Orthorhombic Tl2Cu2STe from first principles

Tl2Cu2STe was modelled from Rb2Cu2STe (Amm2) by replacing Rb by Tl.

Method
We optimised the atoms and lattice with plane-wave HSE06 in VASP, keeping the symmetry. For comparison we relaxed it with r2SCAN (VASP) and the machine-learned potential PET-OMAD-S.

Computing times, on virtual CPUs of a shared Intel Xeon server
Method | k-points | One run
HSE06 (VASP) | 3×3×3 | 5.9 min on 8 CPUs
r2SCAN (VASP) | 5×5×5 | 4.4 min on 4 CPUs
MGGAC (VASP) | 5×5×5 | 13 min on 1 CPU
SCAN (VASP) | 5×5×5 | 3.2 min on 8 CPUs
PBE0 (VASP) | 3×3×3 | 2.6 min on 8 CPUs
PET-OMAD-S | n/a | under 1 s on 1 CPU
One run is the wall time to compute the 6-atom cell from scratch, at fixed geometry with those k-points, plus any analysis of its bands, orbitals and charges, which differs between methods. Semilocal runs correct the energies, forces and stresses of HSE06 (VASP) for a coarse k-mesh, and a single run's time leaves them out.

A machine-learned potential finds that this structure, once disturbed, distorts and gains at least 6 meV per atom. Spin-orbit coupling is left out of the properties listed below, though the crystal holds Te and Tl. The formation energy's elemental references include the S8 molecule. The HSE06 k-mesh is coarse, which can put its gap about 0.05 eV off.

Properties
Band gap (eV): HSE06 gives 0.90, r2SCAN gives 0.53
Formation energy (eV/atom): HSE06 gives −0.250, r2SCAN gives −0.225, PET-OMAD-S gives −0.117
Volume per atom (Å³): HSE06 gives 29.46, r2SCAN gives 27.87, PET-OMAD-S gives 25.78
Harmonic-mean electron mass (m_e): HSE06 gives 0.253, r2SCAN gives 0.163

PBE0 typically makes a semiconductor's gap 0.5 eV too wide. The hybrid PBE0 in the program VASP disagrees on the band gap, giving 1.56 eV. Local-orbital PBEsol in the program SIESTA disagrees on the band gap, giving 0.00 eV.

Stability
At 0 K, PET-OMAD-S finds it unstable, with imaginary vibration at the zone centre (down to 45i cm⁻¹).

Structure
The crystal is orthorhombic (Amm2). Its primitive cell in POSCAR format:
Tl2Cu2STe
1.0
0 0 5.2238
2.4393 6.9358 0
-2.4393 6.9358 0
S Cu Tl Te
1 2 2 1
Direct
0.5 0.4987 0.4987
0.7491 0.3752 0.3752
0.2509 0.3752 0.3752
0 0.9859 0.9859
0.5 0.7169 0.7169
0 0.2252 0.2252